Monoclinic In2B4N5As from first principles

In2B4N5As was derived from Al2B4N5P (Cm; itself made from BN by substitution) by replacing P by As, then replacing Al by In.

Structure relaxed by r2SCAN+rVV10 in our DFT code. Relaxed separately: rVV10 (our DFT code).

Computing times, on virtual CPUs of a shared Intel Xeon (Granite Rapids) server
Method | k-points | One run
r2SCAN+rVV10 (our DFT code) | 11×11×11 | 2.8 min on 8 CPUs
r2SCAN+rVV10 (VASP) | 11×11×11 | not given
rVV10 (our DFT code) | 11×11×11 | 2.4 min on 8 CPUs
r2SCAN (our DFT code) | 11×11×11 | 4.3 min on 2 CPUs
One run is the wall time to compute the 12-atom cell from scratch, at fixed geometry with those k-points, plus any analysis of its bands, orbitals and charges, which differs between methods.

A machine-learned potential finds that this structure, once disturbed, distorts and gains at least 96 meV per atom. The density of states is a broadened average over interpolated bands, and can be 20% or more from the value at the Fermi level itself. The orbitals' densities at the program's own Fermi level add up to more than the r2SCAN+rVV10 density of states. Two such values in three are over 10% too low, and some by half.

data_In2B4N5As
_symmetry_space_group_name_H-M 'Cm'
_symmetry_Int_Tables_number 8
_cell_length_a 15.229
_cell_length_b 2.6
_cell_length_c 9.874
_cell_angle_alpha 90
_cell_angle_beta 117.53
_cell_angle_gamma 90
loop_
_atom_site_label
_atom_site_fract_x
_atom_site_fract_y
_atom_site_fract_z
B1 0.7792 0 0.2976
B2 0.1197 0 0.192
B3 0.2042 0 0.7214
B4 0.5726 0 0.7572
N1 0.2838 0 0.6826
N2 0.668 0 0.2237
N3 0.6614 0 0.736
N4 0.0294 0 0.7613
N5 0.3271 0 0.3278
In1 0.9047 0 0.7992
In2 0.483 0 0.399
As1 0.9669 0 0.1022

Property | Method and value
Formation energy (eV/atom) | r2SCAN+rVV10 gives −0.488, rVV10 gives −0.402
Volume per atom (Å³) | r2SCAN+rVV10 gives 14.44, rVV10 gives 15.00
Density of states within 0.4 eV of E_F (states/eV per atom) | r2SCAN+rVV10 gives 0.10, rVV10 gives 0.12

It has no band gap in r2SCAN+rVV10, and the states at the Fermi level are mainly As p and N p.